Crystal record: BaCaY4O8 (F-43m)

BaCaY4O8 was built from BaY2O4 (Fd-3m) by replacing 50% of the Ba by Ca in an ordered pattern.

We optimised the atoms and lattice with plane-wave HSE06 in our DFT code, keeping the symmetry. For comparison we relaxed it with r2SCAN (our DFT code) and the machine-learned potential SevenNet-0.

Computing times, on virtual CPUs of a shared AMD EPYC server
Method | k-points | One run
HSE06 (our DFT code) | 5×5×5 | 55 s on 4 CPUs
r2SCAN (our DFT code) | 5×5×5 | 40 s on 1 CPU
mBJ (VASP) | 5×5×5 | not given
SCAN0 (VASP) | 3×3×3 | not given
HSE06+BSE (VASP) | 4×4×4 | not given
SevenNet-0 | n/a | under 1 s on 1 CPU
One run is the wall time to compute the 14-atom cell from scratch, at fixed geometry with those k-points, plus any analysis of its bands, orbitals and charges, which differs between methods. The time of a method with +BSE in its name includes its semilocal bands and screening, but not the run whose gap it borrows.

Method | Band gap (eV) | Formation energy (eV/atom) | Volume per atom (Å³) | Bulk modulus (GPa)
HSE06 | 5.25 | −3.441 | 16.65 | 115
r2SCAN | 4.31 | −3.592 | 16.74 | 115
SevenNet-0 | n/a | −3.322 | 17.25 | 103

In HSE06 the gap is indirect. Excitons were added by the Bethe-Salpeter equation (HSE06+BSE, in VASP), on PBEsol bands moved rigidly to the gap of HSE06. The equation's k-mesh and limited bands can put its refractive index 5% off, or 10% near the absorption edge. HSE06's gap is often 1 to 3 eV too narrow in a wide-gap crystal, and about 1 eV in a thin film, which puts the excitons too low by as much, and an index up to 15% too high. In HSE06+BSE, the mean refractive index at 589 nm is 2.01.

At 0 K, PBEsol in our DFT code finds no imaginary vibration at the zone centre. Its HSE06 energy of mixing from BaY2O4 and CaY2O4 in the Fd-3m structure is +10 meV/atom.

The crystal is cubic (F-43m). Its primitive cell in POSCAR format:
BaCaY4O8
1.0
0 4.8844 4.8844
4.8844 0 4.8844
4.8844 4.8844 0
O Y Ca Ba
8 4 1 1
Direct
0.888 0.888 0.888
0.3542 0.3542 0.3542
0.9374 0.3542 0.3542
0.3359 0.888 0.888
0.888 0.888 0.3359
0.3542 0.3542 0.9374
0.3542 0.9374 0.3542
0.888 0.3359 0.888
0.1255 0.1255 0.1255
0.6236 0.1255 0.1255
0.1255 0.1255 0.6236
0.1255 0.6236 0.1255
0.75 0.75 0.75
0.5 0.5 0.5